Computed properties of NaInZrSe3 (P21/m)

NaInZrSe3 was modelled from AgInZrTe3 (P21/m) by replacing Te by Se, then replacing Ag by Na.

Method
The geometry is from r2SCAN (500 eV cutoff) under symmetry constraints. Values from the hybrid HSE06 and PBEsol follow a separate relaxation.

Computing times, on virtual CPUs of a shared AMD EPYC server
Method | k-points | One run
r2SCAN | 3×6×3 | 71 s on 1 CPU
PBEsol | 3×6×3 | 41 s on 1 CPU
r2SCAN+rVV10 | 3×6×3 | 58 s on 1 CPU
r2SCAN0 | 2×4×2 | 88 s on 2 CPUs
HSE06 | 2×4×2 | 70 s on 2 CPUs
One run is the wall time to compute the 12-atom cell from scratch, at fixed geometry with those k-points, plus any analysis of its bands, orbitals and charges, which differs between methods. Semilocal runs correct the energies, forces and stresses of r2SCAN0 and HSE06 for a coarse k-mesh, and a single run's time leaves them out.

An atom moved by 1.8 Å as the cell relaxed, so its bonds may not be those that it was built with. The cell's proportions changed by 53% as it relaxed. The HSE06 k-mesh is coarse, which can put its gap about 0.05 eV off.

Structure
The crystal is monoclinic (P21/m). Its primitive cell in POSCAR format:
NaInZrSe3
1.0
9.8832 0 1.4896
0 3.9204 0
-1.9129 0 7.6917
Zr Na In Se
2 2 2 6
Direct
0.6798 0.75 0.5828
0.3202 0.25 0.4172
0.9853 0.75 0.2518
0.0147 0.25 0.7482
0.3404 0.75 0.9574
0.6596 0.25 0.0426
0.1872 0.75 0.5693
0.8128 0.25 0.4307
0.4806 0.75 0.3085
0.5194 0.25 0.6915
0.8246 0.75 0.8763
0.1754 0.25 0.1237

Properties
Property | r2SCAN | HSE06 | PBEsol
Band gap (eV) | 0.48 | 0.86 | 0.06
Formation energy (eV/atom) | −1.236 | −1.181 | −1.039
Volume per atom (Å³) | 25.77 | 26.01 | 24.45
Bulk modulus (GPa) | n/a | n/a | 33
Harmonic-mean electron mass (m_e) | 0.868 | 0.820 | n/a
Shear modulus (GPa) | n/a | n/a | 22

In r2SCAN the gap is indirect; the valence edge is mainly Se p and Zr d; the conduction edge is mainly Zr d. r2SCAN0 typically makes a semiconductor's gap 0.7 eV too wide. The hybrid r2SCAN0 in a DFT program disagrees on the band gap, giving 1.74 eV.

Stability
At 0 K, r2SCAN finds no imaginary vibration at the zone centre.